Relaxed structures: PtCu4

The outermost plane of Cu on both faces of a (001) film of PtCu4 was replaced by Ni, Ag or Au. The film has 10 atoms in its cell. They relaxed, at the in-plane lattice that an earlier step gave it.

A (001) film of PtCu4, about 13 Å thick ({110} on the underlying cubic axes), relaxed in PBE (VASP):
10
Lattice="3.6038 0 0 0 2.7044 0 0 0 24.8911" pbc="T T F"
Cu 1.802 1.352 6.574
Cu 0 0 7.721
Pt 1.802 1.352 9.161
Cu 0 0 10.547
Cu 1.802 1.352 11.807
Cu 0 0 13.084
Cu 1.802 1.352 14.344
Pt 0 0 15.73
Cu 1.802 1.352 17.17
Cu 0 0 18.317

A (001) film of PtCu4, about 13 Å thick ({110} on the underlying cubic axes), relaxed in WC (SIESTA):
10
Lattice="3.6038 0 0 0 2.7044 0 0 0 24.8911" pbc="T T F"
Cu 1.802 1.352 6.742
Cu 0 0 7.881
Pt 1.802 1.352 9.258
Cu 0 0 10.594
Cu 1.802 1.352 11.831
Cu 0 0 13.06
Cu 1.802 1.352 14.297
Pt 0 0 15.633
Cu 1.802 1.352 17.01
Cu 0 0 18.149

A (001) film of PtCu4, about 13 Å thick ({110} on the underlying cubic axes), with Ni for the outermost Cu, spin-polarized, relaxed in PBE (VASP):
10
Lattice="3.6038 0 0 0 2.7044 0 0 0 24.7434" pbc="T T F"
Ni 1.802 1.352 6.568
Cu 0 0 7.632
Pt 1.802 1.352 9.08
Cu 0 0 10.469
Cu 1.802 1.352 11.735
Cu 0 0 13.009
Cu 1.802 1.352 14.274
Pt 0 0 15.663
Cu 1.802 1.352 17.111
Ni 0 0 18.176

A (001) film of PtCu4, about 13 Å thick ({110} on the underlying cubic axes), with Ni for the outermost Cu, spin-polarized, relaxed in WC (SIESTA):
10
Lattice="3.6038 0 0 0 2.7044 0 0 0 24.7434" pbc="T T F"
Ni 1.802 1.352 6.735
Cu 0 0 7.773
Pt 1.802 1.352 9.18
Cu 0 0 10.513
Cu 1.802 1.352 11.762
Cu 0 0 12.981
Cu 1.802 1.352 14.23
Pt 0 0 15.563
Cu 1.802 1.352 16.97
Ni 0 0 18.009

A (001) film of PtCu4, about 13 Å thick ({110} on the underlying cubic axes), with Ag for the outermost Cu, relaxed in PBE (VASP):
10
Lattice="3.6038 0 0 0 2.7044 0 0 0 24.7434" pbc="T T F"
Ag 1.802 1.352 6.176
Cu 0 0 7.696
Pt 1.802 1.352 9.086
Cu 0 0 10.473
Cu 1.802 1.352 11.734
Cu 0 0 13.009
Cu 1.802 1.352 14.27
Pt 0 0 15.657
Cu 1.802 1.352 17.047
Ag 0 0 18.567

A (001) film of PtCu4, about 13 Å thick ({110} on the underlying cubic axes), with Ag for the outermost Cu, relaxed in WC (SIESTA):
10
Lattice="3.6038 0 0 0 2.7044 0 0 0 24.7434" pbc="T T F"
Ag 1.802 1.352 6.373
Cu 0 0 7.859
Pt 1.802 1.352 9.184
Cu 0 0 10.525
Cu 1.802 1.352 11.754
Cu 0 0 12.989
Cu 1.802 1.352 14.218
Pt 0 0 15.559
Cu 1.802 1.352 16.884
Ag 0 0 18.37

A (001) film of PtCu4, about 13 Å thick ({110} on the underlying cubic axes), with Au for the outermost Cu, relaxed in PBE (VASP):
10
Lattice="3.6038 0 0 0 2.7044 0 0 0 24.7434" pbc="T T F"
Au 1.802 1.352 6.166
Cu 0 0 7.65
Pt 1.802 1.352 9.094
Cu 0 0 10.47
Cu 1.802 1.352 11.733
Cu 0 0 13.01
Cu 1.802 1.352 14.274
Pt 0 0 15.649
Cu 1.802 1.352 17.093
Au 0 0 18.578

A (001) film of PtCu4, about 13 Å thick ({110} on the underlying cubic axes), with Au for the outermost Cu, relaxed in WC (SIESTA):
10
Lattice="3.6038 0 0 0 2.7044 0 0 0 24.7434" pbc="T T F"
Au 1.802 1.352 6.364
Cu 0 0 7.827
Pt 1.802 1.352 9.196
Cu 0 0 10.521
Cu 1.802 1.352 11.755
Cu 0 0 12.988
Cu 1.802 1.352 14.222
Pt 0 0 15.547
Cu 1.802 1.352 16.917
Au 0 0 18.379
